Relaxed structures: LiLuS2

In LiLuS2, a fraction x of the Lu atoms was replaced by Y. Every composition used one cell of 8 atoms with 2 of these sites, and the atoms and the lattice relaxed.

LiLuS2 (I41/amd), relaxed in r2SCAN (our DFT code):
{"group": "I4_1/amd", "origin": 2, "cell": {"a": 5.318, "c": 10.991}, "sites": [["Li", "4b", 0, 0.25, 0.375], ["Lu", "4a", 0, 0.25, 0.875], ["S", "8e", 0, 0.25, 0.1173]]}

LiLuS2 (I41/amd), relaxed in SCAN (VASP):
{"group": "I4_1/amd", "origin": 2, "cell": {"a": 5.295, "c": 10.94}, "sites": [["Li", "4b", 0, 0.25, 0.375], ["Lu", "4a", 0, 0.25, 0.875], ["S", "8e", 0, 0.25, 0.1174]]}

LiLuS2 (I41/amd), relaxed in SCAN+rVV10 (VASP):
{"group": "I4_1/amd", "origin": 2, "cell": {"a": 5.28, "c": 10.861}, "sites": [["Li", "4b", 0, 0.25, 0.375], ["Lu", "4a", 0, 0.25, 0.875], ["S", "8e", 0, 0.25, 0.1187]]}

Li2YLuS4 (I-4m2), relaxed in SCAN+rVV10 (VASP):
{"group": "I-4m2", "cell": {"a": 5.352, "c": 10.944}, "sites": [["Li", "2b", 0, 0, 0.5], ["Li", "2d", 0, 0.5, 0.75], ["Lu", "2c", 0, 0.5, 0.25], ["S", "4e", 0, 0, 0.248], ["S", "4f", 0, 0.5, 0.0082], ["Y", "2a", 0, 0, 0]]}

LiYS2 (I41/amd), relaxed in SCAN (VASP):
{"group": "I4_1/amd", "origin": 2, "cell": {"a": 5.42, "c": 11.162}, "sites": [["Li", "4b", 0, 0.25, 0.375], ["S", "8e", 0, 0.25, 0.1188], ["Y", "4a", 0, 0.25, 0.875]]}

LiYS2 (I41/amd), relaxed in SCAN+rVV10 (VASP):
{"group": "I4_1/amd", "origin": 2, "cell": {"a": 5.412, "c": 11.054}, "sites": [["Li", "4b", 0, 0.25, 0.375], ["S", "8e", 0, 0.25, 0.1207], ["Y", "4a", 0, 0.25, 0.875]]}
